Relaxed structures: Si7Ge

In strained Si7Ge, one Si atom in 28 (site 3 of 3) was replaced by P or Ga. All runs used one cell of 32 atoms, in which the atoms and the lattice normal to the strained plane relaxed.

Si7Ge (P-42m), under +2.4% of biaxial strain in the (001) plane, relaxed in PBEsol (VASP):
{"group": "P-42m", "cell": {"a": 5.592, "c": 5.354}, "sites": [["Ge", "1b", 0.5, 0.5, 0.5], ["Si", "1c", 0, 0, 0.5], ["Si", "2e", 0, 0.5, 0], ["Si", "4n", 0.2475, 0.2475, 0.7528]]}

Si7Ge (P-42m), under +2.4% of biaxial strain in the (001) plane, relaxed in LDA (GPAW):
{"group": "P-42m", "cell": {"a": 5.592, "c": 5.299}, "sites": [["Ge", "1b", 0.5, 0.5, 0.5], ["Si", "1c", 0, 0, 0.5], ["Si", "2e", 0, 0.5, 0], ["Si", "4n", 0.2473, 0.2473, 0.7529]]}

Si7Ge (P-42m), under +2.4% of biaxial strain in the (001) plane, relaxed in r2SCAN (VASP):
{"group": "P-42m", "cell": {"a": 5.592, "c": 5.375}, "sites": [["Ge", "1b", 0.5, 0.5, 0.5], ["Si", "1c", 0, 0, 0.5], ["Si", "2e", 0, 0.5, 0], ["Si", "4n", 0.2473, 0.2473, 0.7528]]}

P substituting for Si (site 3 of 3) in Si7Ge (P-42m), under +2.4% of biaxial strain in the (001) plane, 1 in 28, relaxed in PBEsol (VASP):
32
Lattice="-5.5922 -5.5922 5.2819 5.5915 -5.5922 5.2812 5.5915 5.5915 5.2805" pbc="T T T"
P -2.775 -2.775 2.625
Si -0.018 -0.018 2.609
Si -1.403 -1.403 3.944
Si 4.188 -1.384 3.967
Ge 1.393 1.393 3.957
Si -2.753 -5.606 5.294
Si 2.833 -5.617 5.305
Si -0.026 -2.798 5.285
Si 5.578 -2.753 5.293
Si 2.795 -0.005 5.307
Si 5.567 2.833 5.305
Si -4.189 -6.98 6.596
Si 1.409 -6.994 6.613
Si -1.392 -4.197 6.607
Si 4.204 -4.189 6.595
Si 1.388 -1.403 6.591
Si 6.987 -1.392 6.606
Si 4.19 1.409 6.613
Si -2.78 -8.373 7.908
Si -0.013 -5.611 7.92
Si -2.781 -2.781 7.905
Si 2.811 -2.78 7.907
Si -0.022 -0.022 7.884
Si 5.572 -0.013 7.919
Si -1.397 -1.397 9.236
Si 4.208 -1.404 9.248
Ge 1.386 1.386 9.248
Ge 1.384 -4.19 9.251
Ge 6.993 1.384 9.25
Si 2.794 -5.618 10.566
Si 5.586 -2.797 10.588
Si 4.188 -4.204 11.872

P substituting for Si (site 3 of 3) in Si7Ge (P-42m), under +2.4% of biaxial strain in the (001) plane, 1 in 28, relaxed in LDA (GPAW):
32
Lattice="-5.5922 -5.5922 5.2262 5.5915 -5.5922 5.2255 5.5915 5.5915 5.2247" pbc="T T T"
P -2.776 -2.776 2.597
Si -0.018 -0.018 2.582
Si -1.403 -1.403 3.903
Si 4.189 -1.384 3.925
Ge 1.394 1.394 3.915
Si -2.754 -5.606 5.238
Si 2.833 -5.618 5.25
Si -0.026 -2.798 5.23
Si 5.578 -2.754 5.237
Si 5.566 2.833 5.249
Si 2.795 -0.006 5.251
Si -4.19 -6.979 6.526
Si 1.408 -6.994 6.543
Si -1.393 -4.197 6.537
Si 4.204 -4.19 6.526
Si 1.388 -1.403 6.521
Si 6.987 -1.393 6.536
Si 4.19 1.408 6.542
Si -2.779 -8.372 7.824
Si -0.014 -5.611 7.835
Si -2.781 -2.781 7.821
Si 2.811 -2.779 7.823
Si -0.022 -0.022 7.801
Si 5.573 -0.014 7.835
Si -1.397 -1.397 9.139
Ge 1.386 1.386 9.15
Ge 1.384 -4.19 9.153
Si 4.207 -1.404 9.15
Ge 6.994 1.384 9.152
Si 2.794 -5.619 10.455
Si 5.586 -2.797 10.477
Si 4.189 -4.205 11.747

P substituting for Si (site 3 of 3) in Si7Ge (P-42m), under +2.4% of biaxial strain in the (001) plane, 1 in 28, relaxed in r2SCAN (VASP):
32
Lattice="-5.5923 -5.5923 5.3068 5.5915 -5.5923 5.306 5.5915 5.5915 5.3051" pbc="T T T"
P -2.772 -2.772 2.635
Si -0.018 -0.018 2.622
Si -1.401 -1.401 3.964
Si 4.189 -1.385 3.985
Ge 1.394 1.394 3.977
Si 2.833 -5.618 5.33
Si -0.027 -2.796 5.311
Si 5.576 -2.754 5.319
Si 2.797 -0.007 5.332
Si 5.566 2.833 5.33
Si -4.19 -6.98 6.627
Si 1.406 -6.992 6.644
Si -1.393 -4.197 6.637
Si 4.204 -4.19 6.626
Si 1.388 -1.402 6.623
Si 6.987 -1.393 6.636
Si 4.192 1.406 6.643
Si -2.779 -8.371 7.944
Si -2.779 -2.779 7.941
Si 2.813 -2.779 7.943
Si -0.024 -0.024 7.921
Si -0.016 -5.611 7.956
Si 5.572 -0.016 7.955
Ge 1.385 -4.191 9.293
Si -1.397 -1.397 9.281
Si 4.207 -1.403 9.291
Ge 1.384 1.384 9.291
Ge 6.993 1.385 9.292
Si 2.796 -5.619 10.617
Si 5.584 -2.795 10.638
Si 2.837 -0.016 10.625
Si 4.189 -4.204 11.929

Ga substituting for Si (site 3 of 3) in Si7Ge (P-42m), under +2.4% of biaxial strain in the (001) plane, 1 in 28, relaxed in PBEsol (VASP) (doubtful):
32
Lattice="-5.5912 -5.5912 5.3593 5.5926 -5.5912 5.3607 5.5926 5.5926 5.3621" pbc="T T T"
Si 1.392 -1.404 1.346
Ga -2.77 -2.77 2.654
Si -0.005 -0.005 2.681
Ge 1.393 -4.187 4.013
Si -1.377 -1.377 4.037
Ge 1.408 1.408 4.03
Si 4.185 4.185 4.03
Si 2.796 -5.602 5.372
Si -0.009 -2.77 5.379
Si 5.576 -2.796 5.375
Si 2.822 -0.02 5.372
Si 5.582 2.796 5.373
Si 1.374 -6.97 6.692
Si -1.409 -4.184 6.695
Si 4.189 -4.199 6.707
Si 1.405 -1.394 6.709
Si 4.214 1.374 6.694
Si -2.781 -8.371 8.025
Si -0.025 -5.596 8.013
Si -2.78 -2.78 8.026
Si 2.812 -2.781 8.026
Si -0.02 -0.02 8.042
Si 5.588 -0.025 8.015
Si -1.394 -6.996 9.375
Ge 1.406 -4.198 9.374
Si 4.188 -1.394 9.377
Ge 1.39 1.39 9.38
Si 2.822 -5.6 10.74
Si 5.573 -2.77 10.733
Si 2.797 -0.015 10.736
Si 1.408 -7 12.056
Si 4.198 -4.186 12.07

Ga substituting for Si (site 3 of 3) in Si7Ge (P-42m), under +2.4% of biaxial strain in the (001) plane, 1 in 28, relaxed in LDA (GPAW):
32
Lattice="-5.5909 -5.5909 5.3075 5.5928 -5.5909 5.3094 5.5928 5.5928 5.3113" pbc="T T T"
Si 1.393 -1.404 1.333
Ga -2.774 -2.774 2.633
Si -0.004 -0.004 2.655
Ge 1.394 -4.186 3.975
Si -1.372 -1.372 4.001
Ge 1.409 1.409 3.99
Si 4.185 4.185 3.991
Si 2.798 -5.602 5.321
Si -0.008 -2.769 5.329
Si 5.575 -2.794 5.325
Si 2.822 -0.021 5.321
Si 5.582 2.798 5.323
Si 1.368 -6.964 6.624
Si -1.409 -4.183 6.63
Si 4.189 -4.198 6.642
Si 1.405 -1.394 6.645
Si 4.22 1.368 6.626
Si -2.78 -8.37 7.946
Si -0.027 -5.594 7.936
Si -2.779 -2.779 7.948
Si 2.813 -2.78 7.948
Si 5.59 -0.027 7.938
Si -0.022 -0.022 7.965
Si -1.394 -6.996 9.284
Ge 1.407 -4.197 9.284
Si 4.188 -1.394 9.286
Ge 1.388 1.388 9.291
Si 2.823 -5.599 10.639
Si 5.572 -2.769 10.63
Si 2.799 -0.016 10.634
Si 1.41 -7 11.94
Si 4.199 -4.185 11.955

Ga substituting for Si (site 3 of 3) in Si7Ge (P-42m), under +2.4% of biaxial strain in the (001) plane, 1 in 28, relaxed in r2SCAN (VASP):
32
Lattice="-5.5912 -5.5912 5.3807 5.5925 -5.5912 5.3821 5.5925 5.5925 5.3834" pbc="T T T"
Si 1.393 -1.404 1.351
Si -0.007 -0.007 2.69
Ge 1.393 -4.187 4.03
Ge 1.408 1.408 4.045
Si 4.186 4.186 4.045
Si -1.376 -1.376 4.055
Si 2.798 -5.603 5.394
Si -0.01 -2.77 5.402
Si 5.575 -2.793 5.397
Si 2.822 -0.021 5.394
Si 5.581 2.798 5.395
Si 1.372 -6.968 6.716
Si -1.408 -4.185 6.723
Si 4.189 -4.198 6.733
Si 1.405 -1.395 6.736
Si 4.216 1.372 6.718
Si -0.026 -5.597 8.045
Si 5.586 -0.026 8.046
Ga 2.822 2.822 8.047
Si -2.78 -8.371 8.056
Si -2.78 -2.78 8.057
Si 2.813 -2.78 8.057
Si -0.021 -0.021 8.073
Si -1.395 -6.996 9.413
Ge 1.406 -4.198 9.412
Si 4.188 -1.395 9.414
Ge 1.39 1.39 9.419
Si 2.823 -5.601 10.784
Si 5.571 -2.769 10.776
Si 2.799 -0.016 10.779
Si 1.408 -6.999 12.105
Si 4.198 -4.186 12.118
